Relaxed structures: Pt3Cu2Al10

One point defect at a time was put into Pt3Cu2Al10: Pt-on-Al antisite (site 1 of 5); Cu vacancy; Al interstitial. The perfect cell has 45 atoms. Its lattice was held, and the atoms relaxed.

Pt3Cu2Al10 (C2/m), relaxed in r2SCAN:
{"group": "C2/m", "cell": {"a": 7.137, "b": 4.121, "c": 17.121, "beta": 97.99}, "sites": [["Al", "4i", 0.0504, 0.5, 0.6509], ["Al", "4i", 0.051, 0, 0.1534], ["Al", "4i", 0.1491, 0, 0.4471], ["Al", "4i", 0.1506, 0.5, 0.9517], ["Al", "4i", 0.2485, 0, 0.7463], ["Cu", "4i", 0.1003, 0, 0.3008], ["Pt", "2d", 0, 0.5, 0.5], ["Pt", "4i", 0.2009, 0.5, 0.1026]]}

Pt3Cu2Al10 (C2/m), relaxed in PBEsol:
{"group": "C2/m", "cell": {"a": 7.128, "b": 4.115, "c": 17.097, "beta": 97.99}, "sites": [["Al", "4i", 0.0505, 0.5, 0.6509], ["Al", "4i", 0.051, 0, 0.1536], ["Al", "4i", 0.1491, 0, 0.4472], ["Al", "4i", 0.1506, 0.5, 0.9517], ["Al", "4i", 0.2486, 0, 0.7462], ["Cu", "4i", 0.1003, 0, 0.3009], ["Pt", "2d", 0, 0.5, 0.5], ["Pt", "4i", 0.201, 0.5, 0.1027]]}

A neutral Pt-on-Al antisite (site 1 of 5) in Pt3Cu2Al10 (C2/m), 45-atom cell, relaxed in r2SCAN:
45
Lattice="-6.1812 3.5687 0 6.1812 3.5687 0 -2.0604 -1.1896 -16.9552" pbc="T T T"
Pt -2.055 1.193 -16.155
Al 2.063 1.193 -16.148
Al 0.004 4.759 -16.148
Pt -6.073 3.509 -15.166
Pt 1.96 3.511 -15.172
Pt -2.058 3.692 -15.166
Al -4.046 2.338 -14.383
Al -0.068 2.34 -14.387
Al 4.122 2.464 -14.383
Al -6.165 3.557 -12.632
Al -2.062 3.589 -12.632
Al 2.044 3.559 -12.636
Cu -4.107 2.371 -11.854
Cu -0.013 2.371 -11.858
Cu 4.12 2.395 -11.854
Al -2.06 1.19 -11.03
Al 2.062 1.19 -11.029
Al 0.002 4.76 -11.029
Al -4.121 2.379 -9.364
Al 0.001 2.38 -9.367
Al 4.121 2.379 -9.364
Pt -2.058 1.191 -8.474
Pt 2.059 1.191 -8.481
Pt 0.001 4.756 -8.481
Al -6.177 3.564 -7.595
Al -2.063 3.575 -7.595
Al 2.06 3.569 -7.591
Al -2.063 1.188 -5.923
Al 2.058 1.19 -5.926
Al -0.001 4.756 -5.926
Cu -6.183 3.561 -5.112
Cu -2.069 3.571 -5.112
Cu 2.069 3.574 -5.113
Al -4.122 2.378 -4.297
Al 0.003 2.381 -4.339
Al 4.12 2.379 -4.297
Al -6.185 3.537 -2.61
Al -2.09 3.582 -2.61
Al 2.084 3.582 -2.615
Pt -0.004 2.377 -1.867
Pt -4.126 2.38 -1.72
Pt -2.062 5.943 -1.72
Al -2.013 1.217 -0.781
Al 2.006 1.22 -0.777
Al 0 4.696 -0.777

A neutral Pt-on-Al antisite (site 1 of 5) in Pt3Cu2Al10 (C2/m), 45-atom cell, relaxed in PBEsol:
45
Lattice="-6.1729 3.5639 0 6.1729 3.5639 0 -2.0576 -1.188 -16.9311" pbc="T T T"
Pt -2.05 1.193 -16.087
Al 2.061 1.191 -16.141
Al 0.005 4.753 -16.141
Pt -6.01 3.474 -15.134
Pt 1.906 3.477 -15.141
Pt -2.054 3.75 -15.134
Al -3.967 2.295 -14.389
Al -0.138 2.296 -14.395
Al 4.119 2.544 -14.389
Al -6.147 3.547 -12.608
Al 2.031 3.549 -12.612
Al -2.059 3.594 -12.608
Cu -0.017 2.366 -11.851
Cu -4.098 2.365 -11.847
Cu 4.114 2.397 -11.847
Al -2.057 1.188 -11.026
Al 2.059 1.189 -11.016
Al 0.001 4.753 -11.016
Al -4.119 2.377 -9.355
Al 0.003 2.377 -9.358
Al -2.059 5.936 -9.355
Pt -2.057 1.188 -8.469
Pt 2.056 1.188 -8.468
Pt -0.001 4.75 -8.468
Al -6.171 3.56 -7.582
Al -2.06 3.568 -7.582
Al 2.056 3.563 -7.579
Al -2.061 1.186 -5.916
Al 2.055 1.188 -5.916
Al -0.001 4.75 -5.916
Cu -6.177 3.558 -5.102
Cu -2.065 3.564 -5.102
Cu 2.064 3.568 -5.103
Al -4.118 2.375 -4.294
Al 0.003 2.377 -4.325
Al 4.113 2.374 -4.294
Al -6.176 3.533 -2.601
Al -2.086 3.576 -2.601
Al 2.08 3.577 -2.605
Pt -0.004 2.374 -1.846
Pt -4.12 2.377 -1.725
Pt -2.059 5.935 -1.725
Al -1.998 1.222 -0.763
Al 1.992 1.226 -0.758
Al 0 4.676 -0.758

A neutral Cu vacancy in Pt3Cu2Al10 (C2/m), 45-atom cell, relaxed in r2SCAN:
44
Lattice="-6.1812 3.5687 0 6.1812 3.5687 0 -2.0604 -1.1896 -16.9552" pbc="T T T"
Al 0.003 4.76 -16.153
Al -2.064 1.192 -16.149
Al -4.12 4.754 -16.149
Pt -0.002 0.001 -15.216
Pt -2.057 3.571 -15.218
Pt 2.06 3.566 -15.216
Al -4.117 2.381 -14.353
Al -0.001 2.379 -14.346
Al -2.061 5.947 -14.346
Al -6.181 3.567 -12.645
Al -2.062 3.568 -12.647
Al 2.059 3.57 -12.645
Cu -4.122 2.378 -11.849
Cu 0.002 2.379 -11.849
Cu 4.121 2.381 -11.849
Al -2.058 1.194 -11.026
Al -4.115 4.758 -11.026
Al -0.005 4.756 -11.023
Al -4.138 2.369 -9.367
Al 0.018 2.372 -9.37
Al 4.124 2.398 -9.37
Pt -2.059 1.206 -8.452
Pt -4.106 4.752 -8.452
Pt -0.013 4.751 -8.449
Al 0.001 0.001 -7.611
Al -2.059 3.569 -7.575
Al 2.062 3.569 -7.611
Al -2.063 1.189 -5.917
Al 2.058 1.188 -5.917
Al -0.001 4.758 -5.916
Cu -0.001 0.002 -5.105
Cu 2.061 3.566 -5.105
Al -4.106 2.388 -4.317
Al -0.013 2.39 -4.316
Al -2.058 5.931 -4.316
Al -6.183 3.566 -2.584
Al -2.061 3.569 -2.584
Al 2.057 3.568 -2.584
Pt -4.107 2.387 -1.774
Pt -0.015 2.384 -1.769
Pt -2.064 5.933 -1.769
Al -2.063 1.17 -0.819
Al 2.042 1.197 -0.819
Al 0.018 4.769 -0.821

A neutral Cu vacancy in Pt3Cu2Al10 (C2/m), 45-atom cell, relaxed in PBEsol:
44
Lattice="-6.1729 3.5639 0 6.1729 3.5639 0 -2.0576 -1.188 -16.9311" pbc="T T T"
Al -2.061 1.191 -16.127
Al -4.115 4.747 -16.127
Al 0.003 4.754 -16.131
Pt -0.003 0.001 -15.195
Pt -2.054 3.566 -15.196
Pt 2.057 3.561 -15.195
Al -4.112 2.378 -14.331
Al -0.001 2.376 -14.326
Al 4.115 2.375 -14.326
Al -6.172 3.562 -12.627
Al -2.06 3.563 -12.629
Al 2.057 3.565 -12.627
Cu -4.117 2.375 -11.83
Cu 0.003 2.375 -11.831
Cu 4.116 2.378 -11.831
Al -2.055 1.193 -11.009
Al -0.004 4.749 -11.006
Al -4.109 4.752 -11.009
Al -4.132 2.366 -9.352
Al 0.017 2.369 -9.355
Al 4.118 2.394 -9.355
Pt -2.055 1.207 -8.438
Pt -4.098 4.744 -8.438
Pt -0.014 4.744 -8.434
Al 0.002 0.001 -7.594
Al 2.06 3.565 -7.594
Al -2.056 3.565 -7.536
Al -2.06 1.195 -5.9
Al -4.11 4.746 -5.9
Al -0.008 4.747 -5.899
Cu -0.002 0.002 -5.097
Cu 2.059 3.562 -5.097
Al -4.088 2.392 -4.32
Al -0.025 2.393 -4.319
Al -2.055 5.91 -4.319
Al -6.176 3.561 -2.586
Al -2.058 3.563 -2.61
Al 2.053 3.563 -2.586
Pt -4.1 2.385 -1.774
Pt -0.017 2.381 -1.77
Pt -2.061 5.922 -1.77
Al -2.061 1.168 -0.821
Al 2.039 1.195 -0.821
Al 0.018 4.762 -0.822

A neutral Al interstitial in Pt3Cu2Al10 (C2/m), 45-atom cell, relaxed in r2SCAN:
46
Lattice="-6.1812 3.5687 0 6.1812 3.5687 0 -2.0604 -1.1896 -16.9552" pbc="T T T"
Al 0.049 4.735 -16.371
Al -2.014 1.165 -16.164
Al -4.074 4.734 -16.164
Pt -6.135 3.425 -15.22
Pt -1.91 3.604 -15.222
Pt 2.003 3.603 -15.22
Al -3.925 2.44 -14.45
Al 0.048 2.183 -14.446
Al 4.019 2.441 -14.446
Al 0.046 4.733 -13.66
Al 0.044 0.09 -12.623
Al -2.114 3.486 -12.624
Al 2.205 3.485 -12.623
Cu -4.132 2.321 -11.902
Cu 0.045 2.419 -11.902
Cu -1.958 5.889 -11.902
Al -2.016 1.165 -11.049
Al -4.075 4.732 -11.049
Al 0.045 4.733 -10.951
Al -4.08 2.351 -9.39
Al 0.043 2.354 -9.392
Al -2.016 5.92 -9.392
Pt -2.017 1.163 -8.511
Pt -4.077 4.732 -8.511
Pt 0.043 4.731 -8.467
Al -6.137 3.549 -7.618
Al -2.024 3.538 -7.622
Al 2.11 3.539 -7.618
Al -2.017 1.161 -5.951
Al -4.079 4.733 -5.951
Al 0.04 4.73 -5.925
Cu -6.144 3.547 -5.141
Cu -2.017 3.542 -5.141
Cu 2.105 3.535 -5.141
Al -4.078 2.352 -4.386
Al 0.044 2.351 -4.33
Al -2.018 5.922 -4.33
Al -6.145 3.547 -2.652
Al 2.104 3.533 -2.652
Al -2.005 3.549 -2.647
Pt -4.074 2.355 -1.861
Pt 0.047 2.353 -1.762
Pt -2.015 5.924 -1.762
Al -2.006 1.16 -0.853
Al -4.075 4.743 -0.853
Al 0.039 4.729 -0.856

A neutral Al interstitial in Pt3Cu2Al10 (C2/m), 45-atom cell, relaxed in PBEsol:
46
Lattice="-6.1729 3.5639 0 6.1729 3.5639 0 -2.0576 -1.188 -16.9311" pbc="T T T"
Al 0.049 4.728 -16.358
Al -2.011 1.163 -16.14
Al -4.069 4.727 -16.14
Pt -6.127 3.411 -15.195
Pt -1.9 3.603 -15.197
Pt 1.992 3.603 -15.195
Al 0.047 2.173 -14.425
Al -3.915 2.44 -14.429
Al 4.008 2.441 -14.425
Al 0.046 4.727 -13.646
Al 0.044 0.093 -12.6
Al -2.114 3.48 -12.601
Al 2.205 3.479 -12.6
Cu -4.131 2.315 -11.886
Cu 0.045 2.42 -11.886
Cu -1.952 5.879 -11.886
Al -2.013 1.163 -11.033
Al -4.07 4.726 -11.033
Al 0.045 4.726 -10.932
Al -4.075 2.348 -9.376
Al 0.043 2.351 -9.379
Al -2.013 5.912 -9.379
Pt -2.014 1.161 -8.499
Pt -4.072 4.726 -8.499
Pt 0.042 4.725 -8.451
Al -6.128 3.545 -7.606
Al -2.021 3.533 -7.609
Al 2.108 3.535 -7.606
Al -2.014 1.159 -5.941
Al -4.074 4.727 -5.941
Al 0.04 4.723 -5.913
Cu -6.136 3.543 -5.134
Cu -2.013 3.538 -5.134
Cu 2.103 3.529 -5.134
Al -4.072 2.349 -4.387
Al 0.044 2.348 -4.324
Al -2.015 5.914 -4.324
Al -6.138 3.543 -2.651
Al 2.102 3.527 -2.651
Al -2.001 3.545 -2.646
Pt -4.068 2.352 -1.868
Pt 0.047 2.35 -1.759
Pt -2.012 5.916 -1.759
Al -2.003 1.159 -0.854
Al -4.069 4.736 -0.854
Al 0.04 4.723 -0.857
